Relaxed structures: Co2Ni2Cu4Al7

Biaxial strain was applied to Co2Ni2Cu4Al7 in the (0001) plane. Positive strain is tensile. The atoms and the rest of the lattice relaxed, so that the only stress is the imposed one.

Co2Ni2Cu4Al7 (P3m1), -1.2% biaxial strain in the (0001) plane, spin-polarized, relaxed in PBE (GPAW):
{"group": "P3m1", "cell": {"a": 4.002, "c": 15.093}, "sites": [["Al", "1a", 0, 0, 0.6648], ["Al", "1b", "1/3", "2/3", 0.1117], ["Al", "1b", "1/3", "2/3", 0.4405], ["Al", "1b", "1/3", "2/3", 0.786], ["Al", "1c", "2/3", "1/3", 0.2187], ["Al", "1c", "2/3", "1/3", 0.5425], ["Al", "1c", "2/3", "1/3", 0.8922], ["Co", "1a", 0, 0, 0.0116], ["Co", "1a", 0, 0, 0.3368], ["Cu", "1b", "1/3", "2/3", 0.2772], ["Cu", "1b", "1/3", "2/3", 0.6119], ["Cu", "1b", "1/3", "2/3", 0.9478], ["Cu", "1c", "2/3", "1/3", 0.7202], ["Ni", "1c", "2/3", "1/3", 0.0549], ["Ni", "1c", "2/3", "1/3", 0.3834]]}

Co2Ni2Cu4Al7 (P3m1), -2.4% biaxial strain in the (0001) plane, spin-polarized, relaxed in PBE (GPAW):
{"group": "P3m1", "cell": {"a": 3.953, "c": 15.199}, "sites": [["Al", "1a", 0, 0, 0.665], ["Al", "1b", "1/3", "2/3", 0.1119], ["Al", "1b", "1/3", "2/3", 0.4405], ["Al", "1b", "1/3", "2/3", 0.7861], ["Al", "1c", "2/3", "1/3", 0.2187], ["Al", "1c", "2/3", "1/3", 0.5425], ["Al", "1c", "2/3", "1/3", 0.8922], ["Co", "1a", 0, 0, 0.0109], ["Co", "1a", 0, 0, 0.3362], ["Cu", "1b", "1/3", "2/3", 0.277], ["Cu", "1b", "1/3", "2/3", 0.6114], ["Cu", "1b", "1/3", "2/3", 0.9476], ["Cu", "1c", "2/3", "1/3", 0.7208], ["Ni", "1c", "2/3", "1/3", 0.0553], ["Ni", "1c", "2/3", "1/3", 0.3839]]}

Co2Ni2Cu4Al7 (P3m1), -3.6% biaxial strain in the (0001) plane, spin-polarized, relaxed in PBE (GPAW):
{"group": "P3m1", "cell": {"a": 3.905, "c": 15.34}, "sites": [["Al", "1a", 0, 0, 0.665], ["Al", "1b", "1/3", "2/3", 0.1122], ["Al", "1b", "1/3", "2/3", 0.4401], ["Al", "1b", "1/3", "2/3", 0.7867], ["Al", "1c", "2/3", "1/3", 0.2185], ["Al", "1c", "2/3", "1/3", 0.5421], ["Al", "1c", "2/3", "1/3", 0.8927], ["Co", "1a", 0, 0, 0.0103], ["Co", "1a", 0, 0, 0.3355], ["Cu", "1b", "1/3", "2/3", 0.2766], ["Cu", "1b", "1/3", "2/3", 0.6106], ["Cu", "1b", "1/3", "2/3", 0.9475], ["Cu", "1c", "2/3", "1/3", 0.7218], ["Ni", "1c", "2/3", "1/3", 0.056], ["Ni", "1c", "2/3", "1/3", 0.3844]]}

Co2Ni2Cu4Al7 (P3m1), -3.6% biaxial strain in the (0001) plane, other dimensions held, spin-polarized, relaxed in PBE (GPAW):
{"group": "P3m1", "cell": {"a": 3.905, "c": 15.002}, "sites": [["Al", "1a", 0, 0, 0.6649], ["Al", "1b", "1/3", "2/3", 0.1123], ["Al", "1b", "1/3", "2/3", 0.4413], ["Al", "1b", "1/3", "2/3", 0.7861], ["Al", "1c", "2/3", "1/3", 0.2184], ["Al", "1c", "2/3", "1/3", 0.5428], ["Al", "1c", "2/3", "1/3", 0.8915], ["Co", "1a", 0, 0, 0.0101], ["Co", "1a", 0, 0, 0.3362], ["Cu", "1b", "1/3", "2/3", 0.277], ["Cu", "1b", "1/3", "2/3", 0.6116], ["Cu", "1b", "1/3", "2/3", 0.9474], ["Cu", "1c", "2/3", "1/3", 0.7207], ["Ni", "1c", "2/3", "1/3", 0.0553], ["Ni", "1c", "2/3", "1/3", 0.3842]]}
